Relaxed structures: TaRh2

Films of TaRh2 with (100) faces were cut to different thicknesses. Each has the bulk's composition, and bare surfaces. The in-plane lattice was held at the bulk's, and all atoms relaxed.

The (100) surface of TaRh2 (Cmmm), 3.9 Å film, relaxed in r2SCAN (VASP):
12
Lattice="12.0073 0 0 0 3.8135 0 0 0 14.945" pbc="T T F"
Rh 6.004 0 6.464
Rh 0 1.907 6.513
Rh 3.968 1.907 6.555
Rh 8.039 1.907 6.555
Ta 1.76 0 6.714
Ta 10.248 0 6.714
Ta 4.244 0 8.231
Ta 7.763 0 8.231
Rh 2.036 1.907 8.39
Rh 6.004 1.907 8.432
Rh 9.972 1.907 8.39
Rh 0 0 8.481

The (100) surface of TaRh2 (Cmmm), 3.9 Å film, relaxed in PBEsol (Quantum ESPRESSO):
12
Lattice="11.9257 0 0 0 3.7978 0 0 0 14.945" pbc="T T F"
Rh 5.963 0 6.495
Rh 0 1.899 6.512
Rh 3.953 1.899 6.573
Rh 7.973 1.899 6.573
Ta 1.766 0 6.693
Ta 10.159 0 6.693
Ta 4.197 0 8.252
Ta 7.729 0 8.252
Rh 2.01 1.899 8.372
Rh 5.963 1.899 8.433
Rh 9.916 1.899 8.372
Rh 0 0 8.45

The (100) surface of TaRh2 (Cmmm), 5.8 Å film, relaxed in r2SCAN (VASP):
18
Lattice="12.0073 0 0 0 3.8135 0 0 0 16.89" pbc="T T F"
Rh 0 1.907 6.448
Ta 1.903 0 6.603
Rh 6.004 0 6.57
Ta 10.105 0 6.603
Rh 3.816 1.907 6.563
Rh 8.191 1.907 6.563
Rh 0 0 8.445
Ta 4.228 0 8.445
Ta 7.779 0 8.445
Rh 1.914 1.907 8.445
Rh 6.004 1.907 8.445
Rh 10.093 1.907 8.445
Ta 1.903 0 10.287
Rh 6.004 0 10.32
Ta 10.105 0 10.287
Rh 3.816 1.907 10.327
Rh 8.191 1.907 10.327
Rh 0 1.907 10.442

The (100) surface of TaRh2 (Cmmm), 5.8 Å film, relaxed in PBEsol (Quantum ESPRESSO):
18
Lattice="11.9257 0 0 0 3.7978 0 0 0 16.89" pbc="T T F"
Rh 0 1.899 6.465
Ta 1.896 0 6.608
Rh 5.963 0 6.578
Ta 10.03 0 6.608
Rh 3.807 1.899 6.583
Rh 8.119 1.899 6.583
Rh 0 0 8.445
Ta 4.193 0 8.445
Ta 7.733 0 8.445
Rh 1.903 1.899 8.445
Rh 5.963 1.899 8.445
Rh 10.023 1.899 8.445
Ta 1.896 0 10.282
Rh 5.963 0 10.312
Ta 10.03 0 10.282
Rh 3.807 1.899 10.307
Rh 8.119 1.899 10.307
Rh 0 1.899 10.425

The (100) surface of TaRh2 (Cmmm), 7.8 Å film, relaxed in r2SCAN (VASP):
24
Lattice="12.0073 0 0 0 3.8135 0 0 0 18.835" pbc="T T F"
Rh 6.004 0 6.529
Rh 0 1.907 6.49
Rh 3.888 1.907 6.55
Rh 8.119 1.907 6.55
Ta 1.852 0 6.603
Ta 10.155 0 6.603
Ta 4.186 0 8.349
Ta 7.821 0 8.349
Rh 0 0 8.417
Rh 1.982 1.907 8.449
Rh 10.025 1.907 8.449
Rh 6.004 1.907 8.451
Rh 6.004 0 10.418
Rh 0 1.907 10.384
Rh 4.021 1.907 10.386
Rh 7.986 1.907 10.386
Ta 1.818 0 10.486
Ta 10.19 0 10.486
Ta 4.151 0 12.232
Ta 7.856 0 12.232
Rh 0 0 12.305
Rh 2.116 1.907 12.285
Rh 6.004 1.907 12.344
Rh 9.892 1.907 12.285

The (100) surface of TaRh2 (Cmmm), 7.8 Å film, relaxed in PBEsol (Quantum ESPRESSO):
24
Lattice="11.9257 0 0 0 3.7978 0 0 0 18.835" pbc="T T F"
Rh 0 1.899 6.51
Ta 1.857 0 6.615
Rh 5.963 0 6.553
Ta 10.069 0 6.615
Rh 3.874 1.899 6.574
Rh 8.051 1.899 6.574
Rh 0 0 8.421
Ta 4.154 0 8.368
Ta 7.772 0 8.368
Rh 1.967 1.899 8.452
Rh 5.963 1.899 8.464
Rh 9.958 1.899 8.452
Rh 5.963 0 10.414
Rh 0 1.899 10.371
Rh 3.996 1.899 10.383
Rh 7.93 1.899 10.383
Ta 1.809 0 10.467
Ta 10.117 0 10.467
Ta 4.106 0 12.22
Ta 7.82 0 12.22
Rh 0 0 12.282
Rh 2.089 1.899 12.261
Rh 5.963 1.899 12.325
Rh 9.837 1.899 12.261
